Relaxed structures: VCoPtPd

One point defect at a time was put into VCoPtPd: Co vacancy; Pt-on-Pd antisite. The perfect cell has 32 atoms. Its lattice was held, and the atoms relaxed.

VCoPtPd (I-4m2), spin-polarized, relaxed in r2SCAN (doubtful):
{"group": "I-4m2", "cell": {"a": 3.802, "c": 7.595}, "sites": [["Co", "2c", 0, 0.5, 0.25], ["Pd", "2b", 0, 0, 0.5], ["Pt", "2d", 0, 0.5, 0.75], ["V", "2a", 0, 0, 0]]}

A neutral Co vacancy in VCoPtPd (I-4m2), 32-atom cell, spin-polarized, relaxed in r2SCAN (doubtful):
{"group": "P-4m2", "cell": {"a": 7.603, "c": 7.595}, "sites": [["Co", "1b", 0.5, 0.5, 0], ["Co", "2g", 0, 0.5, 0.9979], ["Co", "4i", 0.2496, 0.2496, 0.5], ["Pd", "4j", 0, 0.2482, 0.7506], ["Pd", "4k", 0.251, 0.5, 0.2501], ["Pt", "1c", 0.5, 0.5, 0.5], ["Pt", "1d", 0, 0, 0.5], ["Pt", "2g", 0, 0.5, 0.4971], ["Pt", "4h", 0.249, 0.249, 0], ["V", "4j", 0, 0.2506, 0.2503], ["V", "4k", 0.2481, 0.5, 0.7504]]}

A neutral Co vacancy in VCoPtPd (I-4m2), 32-atom cell, spin-polarized, relaxed in PBEsol (doubtful):
{"group": "P-4m2", "cell": {"a": 7.479, "c": 7.496}, "sites": [["Co", "1b", 0.5, 0.5, 0], ["Co", "2g", 0, 0.5, 0.9935], ["Co", "4i", 0.2498, 0.2498, 0.5], ["Pd", "4j", 0, 0.2455, 0.7518], ["Pd", "4k", 0.2511, 0.5, 0.25], ["Pt", "1c", 0.5, 0.5, 0.5], ["Pt", "1d", 0, 0, 0.5], ["Pt", "2g", 0, 0.5, 0.4981], ["Pt", "4h", 0.2491, 0.2491, 0], ["V", "4j", 0, 0.2531, 0.2539], ["V", "4k", 0.2473, 0.5, 0.7513]]}

A neutral Pt-on-Pd antisite in VCoPtPd (I-4m2), 32-atom cell, spin-polarized, relaxed in r2SCAN (doubtful):
{"group": "P-4m2", "cell": {"a": 7.603, "c": 7.595}, "sites": [["Co", "4j", 0, 0.2485, 0.7485], ["Co", "4k", 0.2505, 0.5, 0.2497], ["Pd", "1c", 0.5, 0.5, 0.5], ["Pd", "2g", 0, 0.5, 0.5], ["Pd", "4h", 0.2502, 0.2502, 0], ["Pt", "1d", 0, 0, 0.5], ["Pt", "4j", 0, 0.2515, 0.249], ["Pt", "4k", 0.2498, 0.5, 0.7497], ["V", "1a", 0, 0, 0], ["V", "1b", 0.5, 0.5, 0], ["V", "2g", 0, 0.5, 0], ["V", "4i", 0.2495, 0.2495, 0.5]]}

A neutral Pt-on-Pd antisite in VCoPtPd (I-4m2), 32-atom cell, spin-polarized, relaxed in PBEsol (doubtful):
{"group": "P-4m2", "cell": {"a": 7.479, "c": 7.496}, "sites": [["Co", "4j", 0, 0.2486, 0.7486], ["Co", "4k", 0.2503, 0.5, 0.2497], ["Pd", "1c", 0.5, 0.5, 0.5], ["Pd", "2g", 0, 0.5, 0.5], ["Pd", "4h", 0.2501, 0.2501, 0], ["Pt", "1d", 0, 0, 0.5], ["Pt", "4j", 0, 0.2513, 0.2489], ["Pt", "4k", 0.2497, 0.5, 0.75], ["V", "1a", 0, 0, 0], ["V", "1b", 0.5, 0.5, 0], ["V", "2g", 0, 0.5, 0], ["V", "4i", 0.2499, 0.2499, 0.5]]}
